Relaxed structures from a DFT study of Sn on Zn's site in ZnTe (F-43m)

They can include metastable forms and reference structures, such as a clean host or a free molecule. Learned potentials proposed many of the starting structures, and made any amorphous part.

A periodic cell (SnTe64Zn63, charge -2), relaxed in r2SCAN+rVV10:
128
Lattice="-12.1628 0 12.1628 0 12.1628 12.1628 -12.1628 12.1628 0" pbc="T T T"
Zn -11.832 9.897 2.396
Zn -3.047 6.084 3.045
Zn -3.174 0.033 3.165
Te -4.571 4.564 4.569
Te -7.61 7.604 4.558
Te -10.624 10.691 4.562
Te -13.709 13.7 4.569
Zn -12.18 18.178 6.042
Zn -3.056 3.043 6.1
Zn -6.091 6.093 6.088
Zn -9.158 9.108 6.074
Zn -6.097 12.144 6.09
Zn -12.2 12.156 6.072
Zn -9.127 15.177 6.072
Te -7.606 4.563 7.606
Te -10.669 7.576 7.595
Te -4.561 7.603 7.609
Te -13.713 10.612 7.578
Te -7.62 10.615 7.614
Te -16.743 13.68 7.615
Te -10.657 13.669 7.601
Te -13.705 16.724 7.623
Zn -9.044 0.103 9.046
Zn -9.128 6.104 9.122
Zn -12.172 9.125 9.103
Zn -15.199 12.151 9.107
Zn -9.131 12.162 9.126
Zn -18.235 15.22 9.137
Zn -12.162 15.203 9.124
Zn -6.078 15.178 9.12
Zn -9.114 18.212 9.111
Zn -12.202 3.014 9.207
Zn -6.085 9.107 9.152
Zn -15.207 18.267 9.162
Te -10.64 4.573 10.643
Te -13.69 7.597 10.64
Te -16.73 10.641 10.638
Te -10.647 10.63 10.647
Te -4.571 10.685 10.623
Te -13.69 13.678 10.642
Te -10.651 16.726 10.649
Te -13.667 19.795 10.644
Te -7.6 7.575 10.666
Te -19.765 13.715 10.663
Te -7.607 13.672 10.654
Te -16.736 16.726 10.657
Zn -2.437 9.845 11.849
Zn -9.203 3.02 12.21
Zn -12.17 6.077 12.167
Zn -15.208 9.121 12.156
Zn -9.106 9.124 12.17
Zn -18.262 12.158 12.165
Zn -12.162 12.166 12.159
Zn -6.084 12.154 12.194
Zn -15.192 15.228 12.173
Zn -9.129 15.204 12.16
Zn -2.998 15.157 12.159
Zn -6.047 18.18 12.178
Zn -12.175 18.265 12.173
Zn -18.291 18.184 12.253
Sn -12.335 23.308 12.284
Te -22.899 13.626 13.593
Te -16.749 19.706 13.594
Te -13.692 4.563 13.692
Te -16.73 7.6 13.684
Te -10.641 7.596 13.688
Te -19.8 10.644 13.668
Te -13.686 10.638 13.685
Te -7.583 10.611 13.714
Te -16.726 13.683 13.677
Te -10.643 13.678 13.688
Te -4.581 13.699 13.707
Te -19.823 16.66 13.711
Te -7.631 16.729 13.704
Te -13.705 16.752 13.703
Te -10.655 19.808 13.666
Te -14.446 22.132 14.459
Zn -24.314 15.152 15.149
Zn -18.268 9.144 15.186
Zn -12.158 9.12 15.206
Zn -21.328 12.248 15.171
Zn -15.207 12.175 15.205
Zn -9.111 12.151 15.198
Zn -18.239 15.207 15.219
Zn -12.175 15.228 15.19
Zn -6.108 15.21 15.217
Zn -21.298 18.221 15.221
Zn -15.248 18.346 15.245
Zn -9.172 18.277 15.203
Zn -18.171 21.183 15.176
Te -13.685 7.6 16.729
Te -16.722 10.635 16.722
Te -10.64 10.639 16.73
Te -19.754 13.671 16.724
Te -13.679 13.682 16.725
Te -7.617 13.679 16.742
Te -22.827 16.665 16.701
Te -16.727 16.718 16.723
Te -10.659 16.727 16.734
Te -19.768 19.734 16.719
Te -13.598 19.698 16.75
Te -16.851 22.773 16.851
Zn -15.223 15.206 18.237
Zn -9.14 15.22 18.234
Zn -18.249 18.222 18.246
Zn -15.177 21.179 18.169
Zn -21.275 21.262 18.224
Zn -15.19 9.142 18.267
Zn -12.169 12.155 18.26
Zn -12.257 18.177 18.295
Zn -18.308 24.318 18.307
Te -22.779 19.669 19.68
Te -13.671 10.642 19.8
Te -16.727 13.668 19.751
Te -10.662 13.711 19.764
Te -13.714 16.65 19.831
Te -19.765 16.685 19.76
Te -16.724 19.733 19.769
Te -19.781 22.777 19.78
Zn -24.281 21.175 21.197
Zn -15.179 12.241 21.327
Zn -15.225 18.221 21.297
Zn -18.226 21.263 21.273
Te -22.51 22.602 22.506
Te -16.707 16.663 22.825
Te -19.683 19.671 22.777
Te -13.606 13.625 22.902
Zn -21.202 21.177 24.279

A periodic cell (SnTe64Zn63, charge -1, atomic moments summing to 0.5 μB), relaxed in r2SCAN+rVV10:
128
Lattice="-12.1628 0 12.1628 0 12.1628 12.1628 -12.1628 12.1628 0" pbc="T T T"
Zn -9.043 9.067 0.022
Zn -3.109 3.156 0.085
Zn -6.087 3.046 3.042
Zn -9.127 6.09 3.037
Zn -3.034 6.087 3.052
Zn -12.141 9.067 3.118
Zn -3.125 0.049 3.159
Te -4.563 4.562 4.564
Te -7.601 7.6 4.562
Te -10.632 10.645 4.561
Te -13.673 13.702 4.571
Zn -12.162 18.172 6.02
Zn -9.122 3.045 6.078
Zn -3.038 3.048 6.086
Zn -6.074 6.09 6.089
Zn -9.124 9.126 6.081
Zn -12.172 12.152 6.072
Te -7.599 4.561 7.6
Te -10.639 7.594 7.602
Te -4.556 7.61 7.608
Te -13.686 10.633 7.603
Te -7.603 10.635 7.602
Te -16.726 13.681 7.599
Te -10.645 13.673 7.599
Te -13.687 16.723 7.608
Zn -9.005 0.049 9.039
Zn -6.076 3.048 9.124
Zn -12.082 3.155 9.058
Zn -9.112 6.086 9.13
Zn -12.163 9.114 9.12
Zn -6.089 9.126 9.137
Zn -15.208 12.161 9.118
Zn -9.122 12.162 9.121
Zn -12.159 15.201 9.118
Zn -15.19 18.266 9.137
Zn -2.923 12.096 9.244
Te -13.683 7.591 10.643
Te -7.602 7.593 10.649
Te -16.723 10.633 10.639
Te -10.642 10.635 10.644
Te -13.684 13.679 10.641
Te -7.602 13.678 10.645
Te -16.718 16.723 10.639
Te -10.643 16.72 10.643
Te -10.6 4.57 10.665
Te -4.579 10.614 10.684
Te -19.755 13.703 10.652
Te -13.674 19.796 10.654
Sn -0.748 11.46 11.418
Zn -12.168 6.065 12.16
Zn -15.206 9.115 12.163
Zn -9.125 9.113 12.17
Zn -18.254 12.153 12.153
Zn -12.162 12.16 12.163
Zn -6.099 12.15 12.171
Zn -21.39 15.087 12.24
Zn -15.208 15.201 12.166
Zn -9.122 15.203 12.161
Zn -18.307 18.17 12.166
Zn -12.175 18.249 12.151
Zn -6.083 18.239 12.164
Zn -15.268 21.225 12.234
Te -22.988 13.484 13.5
Te -13.662 4.57 13.728
Te -16.725 7.594 13.686
Te -10.641 7.585 13.686
Te -19.764 10.646 13.694
Te -13.682 10.635 13.684
Te -7.604 10.625 13.697
Te -16.727 13.673 13.681
Te -10.64 13.676 13.686
Te -4.573 13.681 13.693
Te -19.814 16.647 13.676
Te -13.683 16.72 13.684
Te -7.607 16.723 13.688
Te -16.795 19.661 13.699
Te -10.648 19.768 13.678
Te -13.925 22.613 14.004
Zn -21.381 12.229 15.107
Zn -24.247 15.086 15.099
Zn -18.245 9.126 15.202
Zn -12.156 9.114 15.202
Zn -15.205 12.162 15.204
Zn -9.117 12.155 15.21
Zn -18.265 15.18 15.211
Zn -12.165 15.203 15.204
Zn -21.29 18.203 15.199
Zn -15.221 18.212 15.223
Zn -18.249 21.249 15.206
Te -13.677 7.595 16.725
Te -16.724 10.636 16.723
Te -10.629 10.626 16.724
Te -19.796 13.64 16.693
Te -13.681 13.678 16.725
Te -7.603 13.684 16.724
Te -22.814 16.649 16.675
Te -16.73 16.673 16.741
Te -10.639 16.723 16.72
Te -19.77 19.723 16.72
Te -13.696 19.715 16.754
Te -16.77 22.778 16.763
Zn -15.19 9.127 18.239
Zn -18.257 12.167 18.232
Zn -12.156 12.15 18.228
Zn -6.085 12.161 18.241
Zn -21.278 15.181 18.224
Zn -18.245 18.216 18.245
Zn -12.162 18.238 18.244
Zn -21.284 21.249 18.242
Zn -15.208 21.271 18.25
Zn -15.226 15.151 18.283
Te -13.644 10.615 19.748
Te -13.69 16.74 19.726
Te -22.793 19.663 19.696
Te -19.727 22.779 19.719
Te -16.701 13.585 19.789
Te -10.635 13.681 19.755
Te -19.749 16.674 19.76
Te -16.724 19.74 19.765
Zn -24.256 21.229 21.224
Zn -18.206 15.151 21.263
Zn -21.267 18.213 21.268
Zn -15.2 18.227 21.29
Zn -18.239 21.272 21.28
Te -13.847 14.069 22.646
Te -22.484 22.614 22.568
Te -16.764 16.741 22.8
Te -19.735 19.716 22.792

A periodic cell (SnTe64Zn63, charge +1, atomic moments summing to 0.7 μB), relaxed in r2SCAN+rVV10:
128
Lattice="-12.1628 0 12.1628 0 12.1628 12.1628 -12.1628 12.1628 0" pbc="T T T"
Zn -3.109 3.11 0.042
Zn -6.084 6.086 0.013
Zn -9.056 9.059 0.035
Zn -9.113 6.074 3.049
Zn -6.072 9.116 3.05
Zn -3.111 0.04 3.112
Zn -6.094 3.053 3.05
Zn -0.043 3.109 3.11
Zn -3.05 6.095 3.051
Zn -12.126 9.06 3.106
Zn -9.062 12.125 3.102
Te -4.56 4.559 4.561
Te -7.601 7.601 4.562
Te -10.641 10.641 4.575
Te -13.685 13.684 4.577
Zn -6.08 0.012 6.081
Zn -9.112 3.053 6.068
Zn -3.05 3.053 6.095
Zn -12.149 6.086 6.079
Zn -6.081 6.083 6.082
Zn -0.012 6.086 6.085
Zn -15.203 9.123 6.092
Zn -9.112 9.115 6.092
Zn -3.049 9.115 6.073
Zn -12.162 12.167 6.105
Zn -6.08 12.153 6.082
Zn -9.124 15.205 6.093
Te -7.602 4.559 7.603
Te -10.645 7.602 7.603
Te -4.56 7.601 7.602
Te -13.684 10.64 7.605
Te -7.601 10.644 7.604
Te -16.723 13.677 7.603
Te -10.64 13.684 7.607
Te -13.678 16.723 7.605
Zn -9.05 0.04 9.051
Zn -12.119 3.11 9.052
Zn -6.068 3.054 9.113
Zn -15.202 6.093 9.123
Zn -9.111 6.095 9.114
Zn -3.048 6.075 9.115
Zn -18.233 9.123 9.122
Zn -12.162 9.128 9.125
Zn -6.089 9.116 9.115
Zn -0.036 9.058 9.056
Zn -3.102 12.124 9.059
Zn -15.201 12.166 9.125
Zn -9.125 12.163 9.126
Zn -12.164 15.203 9.126
Zn -6.095 15.205 9.122
Zn -9.122 18.232 9.12
Te -10.639 4.572 10.641
Te -13.684 7.604 10.642
Te -7.601 7.603 10.647
Te -16.721 10.64 10.641
Te -10.644 10.642 10.645
Te -4.571 10.643 10.644
Te -19.749 13.685 10.64
Te -13.682 13.68 10.644
Te -7.606 13.683 10.642
Te -16.721 16.723 10.647
Te -10.641 16.719 10.642
Te -13.682 19.754 10.644
Zn -9.053 3.109 12.122
Zn -3.106 9.058 12.128
Sn -12.161 0.004 12.164
Zn -12.162 6.105 12.163
Zn -6.077 6.086 12.151
Zn -15.201 9.128 12.164
Zn -9.125 9.127 12.162
Zn -18.222 12.167 12.163
Zn -12.162 12.166 12.163
Zn -6.103 12.166 12.164
Zn -15.2 15.203 12.161
Zn -9.126 15.203 12.164
Zn -12.162 18.226 12.163
Te -13.684 4.572 13.686
Te -16.723 7.602 13.68
Te -10.64 7.604 13.685
Te -19.752 10.642 13.684
Te -13.681 10.642 13.682
Te -7.604 10.64 13.685
Te -16.718 13.684 13.685
Te -10.643 13.68 13.683
Te -4.575 13.684 13.687
Te -19.739 16.746 13.696
Te -13.684 16.719 13.684
Te -7.604 16.722 13.679
Te -16.744 19.741 13.699
Te -10.642 19.754 13.684
Te -22.657 13.838 13.832
Te -13.843 22.65 13.841
Zn -9.123 6.092 15.203
Zn -12.164 9.127 15.201
Zn -6.093 9.123 15.204
Zn -15.2 12.163 15.2
Zn -9.124 12.165 15.201
Zn -18.233 15.204 15.203
Zn -12.161 15.203 15.2
Zn -15.204 18.233 15.204
Te -13.679 7.603 16.724
Te -16.722 10.644 16.724
Te -10.64 10.639 16.721
Te -19.743 13.695 16.746
Te -13.684 13.683 16.719
Te -7.602 13.676 16.723
Te -22.794 16.746 16.749
Te -16.727 16.723 16.727
Te -10.646 16.722 16.721
Te -13.697 19.739 16.745
Te -19.765 19.76 16.724
Te -16.747 22.789 16.747
Zn -9.121 9.123 18.233
Zn -12.162 12.166 18.221
Zn -15.203 15.204 18.231
Zn -18.244 18.247 18.244
Te -16.745 13.698 19.744
Te -10.639 13.683 19.749
Te -13.696 16.745 19.739
Te -22.79 19.741 19.743
Te -19.74 22.79 19.741
Te -13.681 10.642 19.752
Te -19.762 16.723 19.761
Te -16.723 19.761 19.764
Te -22.647 22.65 22.644
Te -13.832 13.836 22.655
Te -16.749 16.745 22.792
Te -19.743 19.739 22.79

A periodic cell (SnTe64Zn63), relaxed in r2SCAN+rVV10:
128
Lattice="-12.1628 0 12.1628 0 12.1628 12.1628 -12.1628 12.1628 0" pbc="T T T"
Zn -3.098 3.129 0.063
Zn -9.036 9.065 0.06
Zn -3.042 6.085 3.042
Zn -6.08 9.12 3.04
Zn -3.103 0.054 3.127
Zn -12.102 9.064 3.131
Te -4.562 4.557 4.559
Te -7.604 7.599 4.559
Te -10.617 10.656 4.568
Te -13.671 13.699 4.563
Zn -0.021 6.016 6.014
Zn -6.147 12.143 6.019
Zn -9.123 3.041 6.08
Zn -3.042 3.039 6.08
Zn -6.093 6.071 6.072
Zn -9.123 9.12 6.085
Zn -3.041 9.125 6.086
Zn -12.177 12.15 6.073
Zn -9.138 15.195 6.062
Te -7.604 4.558 7.603
Te -10.648 7.593 7.598
Te -4.568 7.598 7.595
Te -13.691 10.631 7.598
Te -7.604 10.635 7.608
Te -16.731 13.677 7.596
Te -10.652 13.675 7.596
Te -13.689 16.722 7.603
Zn -9.037 0.055 9.062
Zn -6.084 3.039 9.123
Zn -12.105 3.129 9.067
Zn -15.208 6.088 9.12
Zn -9.123 6.085 9.123
Zn -3.045 6.09 9.119
Zn -12.169 9.116 9.117
Zn -6.078 9.122 9.122
Zn -15.213 12.157 9.115
Zn -9.132 12.163 9.117
Zn -12.168 15.199 9.117
Zn -6.102 15.2 9.111
Zn -9.122 18.225 9.115
Te -13.685 7.595 10.641
Te -7.602 7.604 10.64
Te -16.73 10.632 10.637
Te -10.648 10.635 10.638
Te -13.69 13.678 10.638
Te -7.606 13.676 10.64
Te -16.723 16.722 10.638
Te -10.646 16.716 10.642
Te -10.616 4.562 10.661
Te -4.549 10.641 10.651
Te -19.765 13.701 10.657
Te -13.681 19.771 10.651
Sn -0.994 11.144 11.168
Zn -6.148 6.017 12.143
Zn -12.173 6.07 12.157
Zn -15.21 9.117 12.156
Zn -9.13 9.119 12.161
Zn -18.259 12.15 12.152
Zn -12.172 12.157 12.155
Zn -6.096 12.154 12.157
Zn -21.391 15.097 12.247
Zn -15.212 15.198 12.161
Zn -9.126 15.2 12.162
Zn -12.171 18.23 12.159
Zn -6.088 18.238 12.16
Zn -15.298 21.198 12.261
Te -22.994 13.491 13.492
Te -13.666 4.561 13.714
Te -16.729 7.592 13.677
Te -10.647 7.596 13.679
Te -13.689 10.636 13.68
Te -7.607 10.637 13.681
Te -19.763 10.656 13.711
Te -16.734 13.674 13.675
Te -10.648 13.674 13.679
Te -4.572 13.676 13.681
Te -19.816 16.672 13.671
Te -13.687 16.715 13.683
Te -7.604 16.717 13.682
Te -16.814 19.673 13.705
Te -10.645 19.75 13.683
Te -13.816 22.673 13.922
Zn -21.389 12.251 15.101
Zn -24.245 15.09 15.097
Zn -9.137 6.059 15.192
Zn -12.166 9.12 15.196
Zn -6.104 9.114 15.209
Zn -15.211 12.164 15.195
Zn -9.125 12.162 15.202
Zn -18.269 15.194 15.193
Zn -12.165 15.2 15.202
Zn -6.086 15.203 15.205
Zn -15.212 18.225 15.207
Zn -9.12 18.236 15.206
Te -13.687 7.606 16.724
Te -16.721 10.637 16.723
Te -10.647 10.638 16.721
Te -19.814 13.669 16.68
Te -13.688 13.676 16.72
Te -7.605 13.682 16.722
Te -22.822 16.668 16.672
Te -16.741 16.709 16.713
Te -10.644 16.717 16.723
Te -19.779 19.743 16.712
Te -13.696 19.731 16.741
Te -16.755 22.788 16.746
Zn -9.123 9.112 18.225
Zn -12.172 12.155 18.233
Zn -6.091 12.163 18.239
Zn -15.216 15.201 18.224
Zn -18.257 18.234 18.235
Zn -12.165 18.237 18.242
Zn -15.21 21.276 18.246
Te -16.805 13.69 19.683
Te -19.778 16.709 19.75
Te -13.703 16.733 19.736
Te -22.79 19.672 19.677
Te -19.748 22.786 19.735
Te -13.677 10.645 19.782
Te -10.647 13.677 19.756
Te -16.734 19.749 19.756
Zn -15.283 12.255 21.209
Zn -24.235 21.194 21.199
Zn -18.244 21.278 21.278
Te -13.789 13.899 22.704
Te -22.57 22.675 22.673
Te -16.753 16.732 22.787
Te -19.751 19.733 22.792

A periodic cell (SnTe64Zn63), relaxed in r2SCAN+rVV10:
128
Lattice="-12.1628 0 12.1628 0 12.1628 12.1628 -12.1628 12.1628 0" pbc="T T T"
Zn -3.129 3.151 0.053
Zn -0.02 2.906 2.916
Zn -9.245 12.14 2.92
Zn -9.122 6.105 3.042
Zn -6.096 3.071 3.06
Zn -3.041 6.102 3.061
Zn -3.169 0.077 3.207
Zn -12.148 9.043 3.153
Te -4.561 4.58 4.58
Te -7.596 7.61 4.57
Te -10.648 10.633 4.581
Te -13.693 13.704 4.601
Zn -0.008 6.005 6.007
Zn -6.154 12.141 6.011
Zn -9.151 15.169 6.031
Zn -6.088 0.008 6.078
Zn -9.107 3.07 6.068
Zn -3.043 3.079 6.117
Zn -6.063 6.118 6.105
Zn -9.118 9.122 6.096
Zn -12.179 12.152 6.095
Te -7.589 4.578 7.605
Te -10.647 7.59 7.599
Te -4.538 7.634 7.628
Te -13.699 10.622 7.597
Te -7.6 10.636 7.618
Te -16.727 13.686 7.6
Te -10.651 13.676 7.603
Te -13.683 16.751 7.632
Zn -8.96 0.071 8.996
Zn -12.118 3.143 9.038
Zn -6.05 3.077 9.121
Zn -9.111 6.097 9.124
Zn -12.172 9.113 9.118
Zn -15.211 12.156 9.116
Zn -9.129 12.164 9.125
Zn -12.165 15.205 9.125
Zn -6.11 15.188 9.097
Zn -9.125 18.209 9.095
Zn -6.051 9.157 9.157
Zn -15.161 18.315 9.168
Te -10.637 4.571 10.641
Te -13.699 7.585 10.627
Te -7.594 7.61 10.645
Te -16.729 10.621 10.627
Te -10.649 10.633 10.639
Te -19.728 13.701 10.634
Te -13.688 13.677 10.638
Te -7.605 13.677 10.649
Te -16.697 16.749 10.644
Te -10.649 16.724 10.649
Te -4.514 10.671 10.682
Te -13.642 19.852 10.686
Sn -0.524 11.576 11.647
Zn -9.254 2.901 12.141
Zn -18.233 12.151 12.147
Zn -6.163 6.002 12.154
Zn -12.176 6.087 12.153
Zn -21.168 9.043 12.179
Zn -15.208 9.113 12.155
Zn -9.127 9.123 12.164
Zn -12.168 12.16 12.158
Zn -6.078 12.176 12.178
Zn -15.202 15.205 12.161
Zn -9.125 15.207 12.165
Zn -6.082 18.228 12.171
Zn -12.157 18.265 12.17
Zn -15.274 21.241 12.271
Te -23.036 13.437 13.459
Te -19.862 16.62 13.636
Te -13.687 4.575 13.696
Te -16.727 7.592 13.682
Te -10.649 7.595 13.678
Te -19.744 10.633 13.683
Te -13.687 10.633 13.677
Te -7.604 10.643 13.682
Te -16.724 13.675 13.675
Te -10.647 13.677 13.679
Te -4.575 13.704 13.709
Te -13.678 16.724 13.677
Te -7.614 16.73 13.691
Te -16.813 19.671 13.69
Te -10.639 19.789 13.687
Te -13.938 22.628 14.074
Zn -9.154 6.024 15.171
Zn -18.229 9.122 15.213
Zn -12.162 9.123 15.201
Zn -6.116 9.095 15.2
Zn -15.203 12.162 15.197
Zn -9.122 12.167 15.204
Zn -18.299 15.167 15.171
Zn -12.162 15.206 15.2
Zn -15.233 18.206 15.2
Te -19.852 13.628 16.638
Te -22.851 16.624 16.633
Te -13.681 7.613 16.737
Te -16.708 10.636 16.729
Te -10.645 10.643 16.722
Te -13.679 13.676 16.72
Te -7.603 13.69 16.725
Te -16.771 16.677 16.693
Te -10.636 16.729 16.712
Te -19.797 19.708 16.691
Te -13.713 19.687 16.756
Te -16.794 22.763 16.768
Zn -9.126 9.094 18.209
Zn -12.15 12.175 18.248
Zn -15.234 15.184 18.215
Zn -18.264 18.215 18.223
Zn -12.158 18.225 18.243
Zn -15.214 21.259 18.239
Zn -15.169 9.158 18.28
Te -16.801 13.665 19.691
Te -19.793 16.681 19.722
Te -13.716 16.73 19.708
Te -22.799 19.676 19.681
Te -16.74 19.729 19.746
Te -19.722 22.762 19.696
Te -13.644 10.673 19.818
Te -10.62 13.701 19.752
Zn -15.25 12.239 21.242
Zn -24.217 21.247 21.223
Zn -15.216 18.226 21.269
Zn -18.245 21.259 21.273
Te -13.86 13.992 22.637
Te -22.417 22.631 22.562
Te -16.78 16.735 22.775
Te -19.73 19.689 22.776

A periodic cell (SnTe27Zn26), relaxed in r2SCAN+rVV10:
54
Lattice="9.1221 0 -9.1221 0 9.1221 -9.1221 9.1221 9.1221 0" pbc="T T T"
Zn 15.128 15.182 -18.13
Te 10.427 10.401 -16.937
Te 13.569 13.564 -16.76
Te 16.433 16.568 -16.32
Zn 9.133 6.025 -15.118
Te 13.59 10.582 -13.782
Te 10.606 13.58 -13.789
Te 10.639 7.587 -13.659
Te 16.686 13.616 -13.705
Te 13.675 16.668 -13.705
Te 7.604 10.694 -13.627
Zn 9.115 9.122 -12.154
Zn 15.17 9.202 -12.199
Zn 12.138 12.133 -12.221
Zn 9.231 15.2 -12.226
Zn 15.208 15.178 -12.18
Zn 12.21 6.129 -12.128
Te 11.041 16.588 -10.92
Te 16.593 10.885 -10.774
Te 7.59 7.578 -10.663
Te 4.619 10.691 -10.651
Te 13.677 13.623 -10.697
Te 10.658 4.579 -10.649
Te 13.73 7.638 -10.603
Te 10.637 10.644 -10.642
Te 7.664 13.813 -10.579
Zn 6.034 3.123 -9.076
Zn 3.145 6.035 -9.136
Zn 9.122 6.092 -9.132
Zn 6.095 9.123 -9.14
Zn 12.164 9.144 -9.112
Zn 9.133 12.188 -9.121
Te 7.605 4.585 -7.589
Te 4.592 7.592 -7.612
Te 10.644 7.599 -7.609
Te 7.611 10.64 -7.62
Te 13.662 10.681 -7.585
Te 10.649 13.735 -7.62
Zn 9.103 2.923 -6.201
Zn 2.929 9.086 -6.196
Zn 3.049 3.122 -6.083
Zn 12.141 6.039 -6.107
Zn 9.143 9.144 -6.091
Zn 6.032 12.125 -6.116
Zn 6.123 6.135 -6.041
Zn 5.971 0.128 -5.927
Te 10.673 10.674 -4.591
Te 4.59 4.604 -4.542
Te 7.646 7.647 -4.52
Zn 3.201 0.113 -3.16
Zn 0.054 3.11 -3.098
Zn 6.148 3.171 -2.977
Sn 8.691 8.542 -0.425
Zn 2.918 2.914 -0.032

A periodic cell (SnTe64Zn63, charge -2), relaxed in r2SCAN+rVV10:
128
Lattice="-12.1628 0 12.1628 0 12.1628 12.1628 -12.1628 12.1628 0" pbc="T T T"
Zn -9.845 10.021 0.375
Zn -6.095 3.066 3.028
Zn -3.113 0.101 3.13
Te -10.652 10.653 4.523
Te -4.554 4.567 4.556
Te -7.606 7.605 4.551
Te -13.659 13.721 4.568
Zn -6.015 0.005 6.02
Zn -9.111 3.059 6.052
Zn -6.072 6.095 6.068
Zn -9.139 9.146 6.053
Zn -12.156 12.158 6.065
Zn -15.191 15.221 6.093
Te -7.592 4.57 7.59
Te -10.639 7.6 7.592
Te -4.551 7.606 7.599
Te -13.683 10.642 7.598
Te -7.598 10.632 7.598
Te -16.713 13.688 7.593
Te -10.642 13.682 7.601
Te -13.661 16.723 7.588
Zn -8.987 0.059 8.983
Zn -6.071 3.05 9.117
Zn -9.116 6.088 9.116
Zn -12.167 9.12 9.117
Zn -6.056 9.14 9.132
Zn -15.217 12.155 9.127
Zn -9.114 12.172 9.117
Zn -12.147 15.225 9.137
Zn -15.164 18.253 9.107
Zn -12.152 3.002 9.165
Zn -0.211 9.684 9.584
Te -10.626 4.564 10.638
Te -13.683 7.598 10.637
Te -7.59 7.6 10.641
Te -16.745 10.622 10.617
Te -10.636 10.638 10.638
Te -19.763 13.719 10.63
Te -13.681 13.679 10.639
Te -7.596 13.684 10.645
Te -16.699 16.724 10.623
Te -10.615 16.753 10.62
Te -4.519 10.64 10.653
Te -13.689 19.771 10.655
Sn -12.139 23.269 11.852
Zn -18.263 12.164 12.125
Zn -18.276 18.181 12.147
Zn -15.115 3.01 12.162
Zn -12.156 6.079 12.156
Zn -15.224 9.127 12.152
Zn -9.117 9.119 12.168
Zn -12.161 12.165 12.16
Zn -6.063 12.154 12.154
Zn -21.344 15.163 12.212
Zn -15.193 15.208 12.165
Zn -9.13 15.226 12.152
Zn -12.133 18.271 12.152
Zn -15.293 21.17 12.207
Te -16.732 7.573 13.649
Te -22.904 13.635 13.606
Te -10.644 19.835 13.649
Te -13.675 4.581 13.699
Te -10.632 7.595 13.688
Te -13.672 10.626 13.672
Te -7.593 10.639 13.684
Te -19.774 10.704 13.703
Te -16.717 13.669 13.662
Te -10.636 13.677 13.682
Te -4.566 13.706 13.675
Te -19.776 16.677 13.676
Te -13.66 16.73 13.667
Te -7.583 16.731 13.658
Te -16.805 19.668 13.714
Te -13.981 22.611 13.967
Zn -24.266 15.199 15.147
Zn -9.116 18.293 15.128
Zn -15.203 6.118 15.201
Zn -18.266 9.1 15.151
Zn -12.152 9.123 15.22
Zn -15.197 12.155 15.184
Zn -9.121 12.157 15.213
Zn -21.312 12.274 15.164
Zn -18.24 15.179 15.202
Zn -12.16 15.206 15.195
Zn -21.259 18.229 15.205
Zn -15.199 18.213 15.209
Zn -18.261 21.266 15.221
Zn -12.195 21.187 15.27
Te -13.655 7.578 16.732
Te -16.713 10.604 16.687
Te -10.611 10.618 16.739
Te -19.751 13.677 16.746
Te -13.667 13.666 16.707
Te -7.586 13.686 16.713
Te -22.773 16.677 16.691
Te -16.71 16.683 16.723
Te -10.61 16.736 16.677
Te -19.765 19.745 16.739
Te -16.709 22.779 16.721
Te -13.695 19.679 16.794
Zn -15.174 9.113 18.234
Zn -18.225 12.128 18.219
Zn -12.132 12.157 18.236
Zn -15.194 15.169 18.247
Zn -24.235 18.2 18.218
Zn -18.232 18.218 18.241
Zn -21.258 15.21 18.257
Zn -12.133 18.181 18.262
Zn -21.315 21.208 18.327
Zn -15.204 21.26 18.261
Te -19.624 22.784 19.638
Te -13.699 10.684 19.743
Te -10.62 13.704 19.738
Te -16.727 13.653 19.755
Te -19.759 16.723 19.77
Te -13.649 16.663 19.772
Te -22.9 19.729 19.763
Te -16.71 19.733 19.767
Zn -15.153 12.232 21.309
Zn -18.239 15.199 21.257
Zn -15.176 18.216 21.261
Zn -21.23 18.358 21.255
Zn -18.306 21.183 21.312
Te -21.961 22.157 22.082
Te -16.632 16.63 22.772
Te -13.585 13.625 22.883
Te -19.713 19.697 22.901
Zn -18.173 18.159 24.214

A periodic cell (SnTe27Zn26, charge -2), relaxed in r2SCAN+rVV10:
54
Lattice="9.1221 0 -9.1221 0 9.1221 -9.1221 9.1221 9.1221 0" pbc="T T T"
Te 10.569 10.533 -16.803
Te 13.563 13.569 -16.717
Te 16.103 16.16 -15.995
Zn 9.136 12.066 -15.198
Zn 15.173 12.175 -15.174
Zn 12.235 15.22 -15.085
Te 10.629 7.56 -13.68
Te 13.601 10.591 -13.72
Te 10.622 13.656 -13.7
Te 13.732 16.814 -13.704
Te 7.572 10.648 -13.606
Te 16.736 13.576 -13.591
Zn 9.094 9.087 -12.161
Zn 15.165 9.133 -12.197
Zn 12.125 12.148 -12.17
Zn 15.115 15.211 -12.225
Zn 12.234 18.137 -12.169
Zn 12.182 6.112 -12.112
Zn 6.102 12.206 -12.089
Zn 9.238 15.253 -12.126
Te 16.59 10.801 -10.799
Te 13.631 13.684 -10.67
Te 10.709 16.79 -10.657
Te 10.667 4.545 -10.61
Te 7.578 7.544 -10.636
Te 13.728 7.595 -10.577
Te 4.575 10.637 -10.64
Te 10.63 10.592 -10.633
Te 7.66 13.72 -10.612
Zn 12.156 15.246 -9.196
Zn 9.116 6.066 -9.091
Zn 6.092 9.12 -9.12
Zn 12.165 9.118 -9.075
Zn 3.005 12.05 -9.095
Zn 9.133 12.15 -9.098
Zn 15.096 12.169 -9.128
Zn 6.107 15.131 -9.043
Sn 17.451 8.827 -8.845
Te 7.591 4.499 -7.601
Te 4.578 7.563 -7.6
Te 10.653 7.559 -7.564
Te 7.604 10.629 -7.573
Te 13.62 10.663 -7.554
Te 10.665 13.693 -7.622
Zn 6.962 0.746 -6.932
Zn 6.12 6.065 -6.074
Zn 2.982 9.098 -6.147
Zn 9.15 9.126 -6.055
Zn 3.013 3.07 -6.048
Zn 9.13 15.082 -6.045
Te 4.568 4.571 -4.528
Te 7.617 7.588 -4.535
Te 10.684 10.618 -4.53
Zn 0.076 3.023 -3.039
